Cubic Li4HfTi3Rh4Pb4 from first principles

This crystal was modelled from LiZrRhPb (F-43m) by replacing Zr by Hf, then replacing 75% of the Hf by Ti in an ordered pattern.

Structure relaxed by HSE06 in the program VASP. Relaxed separately: r2SCAN (VASP) and the machine-learned potential MACE-MPA-0+D3(BJ).

Computing times, on virtual CPUs of a shared AMD EPYC server
Method | k-points | One run
HSE06 (VASP) | 2×2×2 | 6.9 min on 16 CPUs
r2SCAN (VASP) | 4×4×4 | 3.9 min on 2 CPUs
LAK (VASP) | 4×4×4 | 5.3 min on 1 CPU
ωB97X (VASP) | 2×2×2 | 7.8 min on 8 CPUs
MACE-MPA-0+D3(BJ) | n/a | under 1 s on 1 CPU
One run is the wall time to compute the 16-atom cell from scratch, at fixed geometry with those k-points, plus any analysis of its bands, orbitals and charges, which differs between methods. Semilocal runs correct the energies, forces and stresses of HSE06 (VASP) for a coarse k-mesh, and a single run's time leaves them out.

Spin-orbit coupling is left out of the properties listed below, though the crystal holds Pb. Optical values are for the mean permittivity over polarisations, from direct transitions, broadened by 0.1 eV or more, and lack excitons, local fields and phonons. They have a k-mesh of their own (6×6×6), which can leave them a few per cent off. For HSE06 they come from its own bands, often on a coarser mesh. The onset of absorption is not the band gap. In tests on known crystals, it was typically 23% too low in PBEsol and 8% too low in r2SCAN, but 9% too high with the hybrid HSE06. The HSE06 k-mesh is coarse, which can put its gap about 0.1 eV off.

The crystal is cubic (P-43m). Its primitive cell in extended XYZ format, in Å:
16
Lattice="0 6.3586 0 0 0 6.3586 6.3586 0 0" pbc="T T T"
Li 0.036 0.036 0.036
Li 3.143 0.036 3.143
Li 3.143 3.143 0.036
Li 0.036 3.143 3.143
Hf 4.769 4.769 4.769
Ti 1.59 4.769 1.59
Ti 1.59 1.59 4.769
Ti 4.769 1.59 1.59
Rh 3.165 3.165 3.165
Rh 0.014 3.165 0.014
Rh 0.014 0.014 3.165
Rh 3.165 0.014 0.014
Pb 1.59 1.59 1.59
Pb 4.769 1.59 4.769
Pb 4.769 4.769 1.59
Pb 1.59 4.769 4.769

Band gap (eV): HSE06 gives 1.49, r2SCAN gives 1.18
Formation energy (eV/atom): HSE06 gives −0.590, r2SCAN gives −0.506, MACE-MPA-0+D3(BJ) gives −0.465
Volume per atom (Å³): HSE06 gives 16.07, r2SCAN gives 16.34, MACE-MPA-0+D3(BJ) gives 15.91
Onset of strong absorption (10 per μm), in eV: HSE06 gives 1.97, r2SCAN gives 1.54

In HSE06 the gap is indirect; the conduction edge is mainly Ti d and Rh d. ωB97X typically makes a semiconductor's gap 4.2 eV too wide. The hybrid ωB97X in the program VASP disagrees on the band gap, giving 5.27 eV.

At 0 K, PBEsol in the program VASP finds no imaginary vibration at the zone centre.